Relaxed structures: Fe

Films of Fe with (111) faces were cut to different thicknesses. Each has the bulk's composition, and bare surfaces. The in-plane lattice was held at the bulk's, and all atoms relaxed.

The (111) surface of Fe (Fm-3m), 5.9 Å film, relaxed in PBEsol (VASP) (doubtful):
3
Lattice="2.4058 0 0 -1.2029 2.0835 0 0 0 16.929" pbc="T T F"
Fe 1.203 0.694 6.564
Fe 0 1.389 8.465
Fe 0 0 10.365

The (111) surface of Fe (Fm-3m), 9.8 Å film, relaxed in PBEsol (VASP) (doubtful):
5
Lattice="2.4058 0 0 -1.2029 2.0835 0 0 0 20.8581" pbc="T T F"
Fe 1.203 0.694 6.566
Fe 0 1.389 8.443
Fe 0 0 10.429
Fe 1.203 0.694 12.415
Fe 0 1.389 14.292

The (111) surface of Fe (Fm-3m), 13.8 Å film, relaxed in PBEsol (VASP) (doubtful):
7
Lattice="2.4058 0 0 -1.2029 2.0835 0 0 0 24.7871" pbc="T T F"
Fe 1.203 0.694 6.56
Fe 0 1.389 8.439
Fe 0 0 10.432
Fe 1.203 0.694 12.394
Fe 0 1.389 14.355
Fe 0 0 16.348
Fe 1.203 0.694 18.227

The (111) surface of Fe (Fm-3m), 17.7 Å film, relaxed in PBEsol (VASP) (doubtful):
9
Lattice="2.4058 0 0 -1.2029 2.0835 0 0 0 28.7162" pbc="T T F"
Fe 1.203 0.694 6.559
Fe 0 1.389 8.439
Fe 0 0 10.43
Fe 1.203 0.694 12.391
Fe 0 1.389 14.358
Fe 0 0 16.326
Fe 1.203 0.694 18.286
Fe 0 1.389 20.277
Fe 0 0 22.158
